Relaxed structures: Ge3Sb2Se2Te4

One point defect at a time was put into Ge3Sb2Se2Te4: Te-on-Ge antisite (site 2 of 3); Sb-on-Se antisite (site 1 of 2); Te vacancy (site 2 of 4). The perfect cell has 33 atoms. Its lattice was held, and the atoms relaxed.

A neutral Te-on-Ge antisite (site 2 of 3) in Ge3Sb2Se2Te4 (Cm), 33-atom cell, relaxed in r2SCAN+rVV10:
33
Lattice="6.1615 -3.5574 0 0 7.1147 0 2.0538 1.1858 20.9754" pbc="T T T"
Se 6.16 -1.594 2.8
Se 2.406 -0.98 2.799
Se 3.756 2.575 2.8
Te 6.161 1.185 3.114
Ge 2.055 1.185 4.172
Ge 4.108 4.744 4.172
Te 4.118 0.006 6.309
Te 6.161 3.546 6.309
Te 2.043 3.564 6.309
Ge 6.162 -1.208 7.762
Ge 4.089 2.382 7.762
Ge 2.073 5.94 7.762
Te 2.054 1.185 9.899
Te 6.162 1.186 9.916
Te 4.106 4.743 9.898
Sb 4.107 -0.002 11.708
Sb 2.055 3.556 11.709
Sb 6.162 3.558 11.709
Te 6.161 -1.183 13.756
Te 4.111 2.369 13.754
Te 2.051 5.927 13.751
Sb 2.055 1.188 15.825
Sb 6.16 1.185 15.82
Sb 4.109 4.743 15.826
Te 4.107 0 17.609
Te 2.055 3.556 17.609
Te 6.161 3.56 17.608
Ge 2.055 5.93 19.743
Ge 6.162 -1.187 19.784
Ge 4.106 2.373 19.784
Se 6.194 1.205 20.931
Se 4.076 4.762 20.937
Se 2.054 8.264 20.937

A neutral Te-on-Ge antisite (site 2 of 3) in Ge3Sb2Se2Te4 (Cm), 33-atom cell, relaxed in rVV10 (doubtful: it relaxed to a cell whose proportions differ from the given one's by over 8%):
33
Lattice="6.3151 -3.646 0 0.0001 7.2922 0 2.1052 1.2153 21.2874" pbc="T T T"
Se 4.231 0.012 0.059
Se 6.315 3.621 0.061
Se 2.083 3.659 0.061
Se 6.316 -1.593 2.725
Se 2.433 -1.027 2.724
Se 3.883 2.621 2.725
Te 6.314 1.215 3.147
Ge 2.104 1.215 4.112
Ge 4.208 4.861 4.112
Te 4.223 0.008 6.354
Te 6.316 3.631 6.354
Te 2.093 3.654 6.355
Ge 6.315 -1.239 7.827
Ge 4.19 2.442 7.827
Ge 2.125 6.089 7.828
Te 2.105 1.216 10.088
Te 6.315 1.215 10.095
Te 4.211 4.862 10.088
Sb 4.211 0.001 11.902
Sb 2.103 3.648 11.905
Sb 6.315 3.643 11.905
Te 6.315 -1.214 13.976
Te 4.212 2.43 13.976
Te 2.104 6.076 13.976
Sb 2.105 1.218 16.085
Sb 6.314 1.214 16.076
Sb 4.213 4.86 16.085
Te 4.209 -0.001 17.876
Te 2.105 3.648 17.875
Te 6.317 3.645 17.876
Ge 2.106 6.077 20.141
Ge 6.315 -1.215 20.169
Ge 4.21 2.431 20.169

A neutral Sb-on-Se antisite (site 1 of 2) in Ge3Sb2Se2Te4 (Cm), 33-atom cell, relaxed in r2SCAN+rVV10:
33
Lattice="6.1615 -3.5574 0 0 7.1147 0 2.0538 1.1858 20.9754" pbc="T T T"
Se 6.162 -3.556 0.011
Se 2.055 3.557 0.011
Sb 4.111 0.002 0.26
Se 6.141 -1.175 2.756
Se 4.107 2.349 2.756
Se 2.07 5.938 2.759
Ge 2.069 1.176 3.949
Ge 4.107 4.761 3.949
Ge 6.145 1.176 3.951
Te 4.109 0.001 6.195
Te 2.053 3.558 6.212
Te 6.162 3.556 6.212
Ge 6.163 -1.187 7.68
Ge 4.107 2.373 7.68
Ge 2.054 5.929 7.68
Te 2.053 1.186 9.855
Te 6.162 1.186 9.853
Te 4.108 4.742 9.855
Sb 4.108 0 11.683
Sb 2.053 3.557 11.682
Sb 6.161 3.557 11.682
Te 6.162 -1.185 13.701
Te 4.109 2.371 13.701
Te 2.052 5.928 13.702
Sb 2.054 1.185 15.838
Sb 6.161 1.186 15.826
Sb 4.107 4.743 15.838
Te 4.102 -0.003 17.619
Te 2.06 3.554 17.618
Te 6.161 3.564 17.618
Ge 6.162 -1.233 19.841
Ge 4.067 2.396 19.841
Ge 2.097 5.954 19.84

A neutral Sb-on-Se antisite (site 1 of 2) in Ge3Sb2Se2Te4 (Cm), 33-atom cell, relaxed in rVV10 (doubtful: it relaxed to a cell whose proportions differ from the given one's by over 8%):
33
Lattice="6.3151 -3.646 0 0.0001 7.2922 0 2.1052 1.2153 21.2874" pbc="T T T"
Se 2.105 3.646 0.107
Se 6.315 3.646 0.107
Sb 4.209 -0.001 0.295
Se 6.282 -1.196 2.704
Se 4.21 2.393 2.704
Se 2.14 6.097 2.702
Ge 2.122 1.206 3.917
Ge 6.3 1.207 3.917
Ge 4.211 4.881 3.917
Te 4.212 0.001 6.256
Te 2.104 3.647 6.274
Te 6.315 3.645 6.274
Ge 6.317 -1.218 7.762
Ge 4.209 2.434 7.762
Ge 2.105 6.077 7.761
Te 2.105 1.216 10.038
Te 6.315 1.216 10.037
Te 4.21 4.861 10.038
Sb 4.211 0 11.879
Sb 2.104 3.646 11.879
Sb 6.315 3.646 11.88
Te 6.315 -1.213 13.92
Te 4.212 2.43 13.92
Te 2.103 6.075 13.92
Sb 2.105 1.215 16.095
Sb 6.315 1.215 16.085
Sb 4.21 4.861 16.095
Te 4.201 -0.005 17.889
Te 2.113 3.641 17.888
Te 6.315 3.655 17.887
Ge 6.314 -1.295 20.207
Ge 4.141 2.469 20.207
Ge 2.174 6.116 20.208

A neutral Te vacancy (site 2 of 4) in Ge3Sb2Se2Te4 (Cm), 33-atom cell, relaxed in r2SCAN+rVV10:
32
Lattice="6.1615 -3.5574 0 0 7.1147 0 2.0538 1.1858 20.9754" pbc="T T T"
Se 6.166 -1.186 2.771
Se 4.108 2.378 2.775
Se 2.051 5.929 2.76
Ge 2.061 1.181 3.952
Ge 6.157 1.184 3.952
Ge 4.106 4.758 3.951
Te 4.108 0.002 6.25
Te 2.054 3.562 6.229
Te 6.163 3.56 6.228
Ge 6.179 -1.191 7.704
Ge 4.108 2.392 7.7
Ge 2.039 5.925 7.706
Te 2.101 1.159 9.89
Te 6.116 1.161 9.887
Te 4.108 4.8 9.89
Sb 2.051 3.564 11.59
Sb 6.166 3.561 11.59
Sb 4.108 -0.006 12.037
Te 6.229 -1.223 13.789
Te 4.107 2.455 13.802
Te 1.989 5.894 13.784
Sb 2.284 1.069 15.89
Sb 5.922 1.059 15.892
Sb 4.112 4.96 15.877
Te 2.049 3.555 17.477
Te 6.164 3.551 17.477
Ge 6.202 -1.215 19.748
Ge 4.106 2.421 19.746
Ge 2.013 5.899 19.749
Se 6.227 1.218 20.953
Se 4.106 4.668 20.957
Se 8.15 4.776 20.952

A neutral Te vacancy (site 2 of 4) in Ge3Sb2Se2Te4 (Cm), 33-atom cell, relaxed in rVV10 (doubtful: it relaxed to a cell whose proportions differ from the given one's by over 8%):
32
Lattice="6.3151 -3.646 0 0.0001 7.2922 0 2.1052 1.2153 21.2874" pbc="T T T"
Se 4.256 0.024 0.064
Se 2.104 3.593 0.066
Se 6.269 3.669 0.066
Se 6.318 -1.217 2.675
Se 4.21 2.435 2.675
Se 2.103 6.076 2.667
Ge 2.112 1.208 3.879
Ge 6.312 1.214 3.879
Ge 4.207 4.872 3.879
Te 4.21 0.001 6.295
Te 2.105 3.649 6.274
Te 6.316 3.647 6.274
Ge 6.332 -1.222 7.77
Ge 4.211 2.449 7.767
Ge 2.09 6.071 7.772
Te 2.154 1.188 10.087
Te 6.267 1.189 10.083
Te 4.209 4.919 10.087
Sb 6.318 3.649 11.792
Sb 2.102 3.651 11.792
Sb 4.212 -0.003 12.253
Te 6.378 -1.251 14.027
Te 4.209 2.504 14.032
Te 2.045 6.044 14.021
Sb 2.363 1.078 16.183
Sb 6.054 1.073 16.183
Sb 4.213 5.13 16.176
Te 2.101 3.644 17.768
Te 6.316 3.644 17.769
Ge 6.358 -1.243 20.129
Ge 4.208 2.48 20.127
Ge 2.063 6.05 20.129
